Relaxed structures: MgZnO2

Films of MgZnO2 with (100) faces were cut to different thicknesses. Each has the bulk's composition, and bare surfaces. Indices refer to the conventional cell of the ordered crystal (Cmmm). On the tetragonal axes of the simpler crystal in which Mg and Zn aren't told apart, (100) is of the type {110}. The in-plane lattice was held at the bulk's, and all atoms relaxed.

The (100) surface of MgZnO2 (Cmmm), 3.9 Å film, relaxed in PBE:
8
Lattice="7.8903 0 0 0 3.2995 0 0 0 15.8455" pbc="T T F"
Zn 3.945 1.65 6.544
O 0 0 6.617
Mg 1.398 0 7.923
Mg 6.493 0 7.923
O 2.559 1.65 7.923
O 5.332 1.65 7.923
O 0 0 9.229
Zn 3.945 1.65 9.301

The (100) surface of MgZnO2 (Cmmm), 7.9 Å film, relaxed in PBE:
16
Lattice="7.8903 0 0 0 3.2995 0 0 0 19.7798" pbc="T T F"
O 0 0 6.45
Zn 3.945 1.65 6.671
Mg 1.374 0 7.772
Mg 6.516 0 7.772
O 2.502 1.65 7.914
O 5.388 1.65 7.914
O 0 0 9.322
Zn 3.945 1.65 9.431
Zn 0 1.65 10.349
O 3.945 0 10.458
O 1.443 1.65 11.866
O 6.448 1.65 11.866
Mg 2.571 0 12.008
Mg 5.319 0 12.008
Zn 0 1.65 13.109
O 3.945 0 13.329

The (100) surface of MgZnO2 (Cmmm), 11.8 Å film, relaxed in PBE:
24
Lattice="7.8903 0 0 0 3.2995 0 0 0 23.714" pbc="T T F"
O 0 0 6.46
Zn 3.945 1.65 6.649
Mg 1.364 0 7.798
Mg 6.526 0 7.798
O 2.506 1.65 7.907
O 5.384 1.65 7.907
O 0 0 9.34
Zn 3.945 1.65 9.393
O 3.945 0 10.443
Zn 0 1.65 10.42
Mg 2.489 0 11.857
Mg 5.401 0 11.857
O 1.457 1.65 11.857
O 6.434 1.65 11.857
O 3.945 0 13.271
Zn 0 1.65 13.294
Zn 3.945 1.65 14.321
O 0 0 14.374
O 2.506 1.65 15.807
O 5.384 1.65 15.807
Mg 1.364 0 15.916
Mg 6.526 0 15.916
Zn 3.945 1.65 17.065
O 0 0 17.254

The (100) surface of MgZnO2 (Cmmm), 15.7 Å film, relaxed in PBE:
32
Lattice="7.8903 0 0 0 3.2995 0 0 0 27.6482" pbc="T T F"
O 0 0 6.457
Zn 3.945 1.65 6.652
Mg 1.365 0 7.795
Mg 6.525 0 7.795
O 2.506 1.65 7.909
O 5.384 1.65 7.909
O 0 0 9.336
Zn 3.945 1.65 9.398
O 3.945 0 10.447
Zn 0 1.65 10.41
Mg 2.502 0 11.875
Mg 5.389 0 11.875
O 1.457 1.65 11.854
O 6.433 1.65 11.854
O 3.945 0 13.287
Zn 0 1.65 13.261
O 0 0 14.361
Zn 3.945 1.65 14.387
Mg 1.443 0 15.773
Mg 6.447 0 15.773
O 2.488 1.65 15.795
O 5.403 1.65 15.795
O 0 0 17.201
Zn 3.945 1.65 17.239
O 3.945 0 18.312
Zn 0 1.65 18.25
O 1.439 1.65 19.739
O 6.451 1.65 19.739
Mg 2.58 0 19.853
Mg 5.31 0 19.853
Zn 0 1.65 20.996
O 3.945 0 21.191
